Relaxed structures: CuSnO2

Biaxial strain was applied to CuSnO2 in the (100) plane. Positive strain is tensile. Indices refer to the conventional cell of the ordered crystal (Imma). The atoms and the rest of the lattice relaxed, so that the only stress is the imposed one.

CuSnO2 (Imma), spin-polarized, unstable to distortion according to a learned potential, relaxed in PBEsol (VASP):
{"group": "Imma", "cell": {"a": 5.326, "b": 5.41, "c": 9.27}, "sites": [["Cu", "4e", 0, 0.25, 0.2209], ["O", "8g", 0.25, 0.0036, 0.75], ["Sn", "4e", 0, 0.25, 0.6204]]}

CuSnO2 (Imma), -1% biaxial strain in the (100) plane, spin-polarized, relaxed in PBEsol (VASP):
{"group": "Imma", "cell": {"a": 5.346, "b": 5.356, "c": 9.179}, "sites": [["Cu", "4e", 0, 0.25, 0.2193], ["O", "8g", 0.25, 0.0039, 0.75], ["Sn", "4e", 0, 0.25, 0.6188]]}

CuSnO2 (Imma), +1% biaxial strain in the (100) plane, spin-polarized, relaxed in PBEsol (VASP):
{"group": "Imma", "cell": {"a": 5.308, "b": 5.464, "c": 9.364}, "sites": [["Cu", "4e", 0, 0.25, 0.2225], ["O", "8g", 0.25, 0.0032, 0.75], ["Sn", "4e", 0, 0.25, 0.6221]]}

CuSnO2 (Imma), +2% biaxial strain in the (100) plane, spin-polarized, relaxed in PBEsol (VASP):
{"group": "Imma", "cell": {"a": 5.291, "b": 5.518, "c": 9.457}, "sites": [["Cu", "4e", 0, 0.25, 0.2238], ["O", "8g", 0.25, 0.0027, 0.75], ["Sn", "4e", 0, 0.25, 0.6238]]}

CuSnO2 (Imma), +2% biaxial strain in the (100) plane, other dimensions held, spin-polarized, relaxed in PBEsol (VASP):
{"group": "Imma", "cell": {"a": 5.326, "b": 5.518, "c": 9.457}, "sites": [["Cu", "4e", 0, 0.25, 0.2244], ["O", "8g", 0.25, 0.002, 0.75], ["Sn", "4e", 0, 0.25, 0.6245]]}
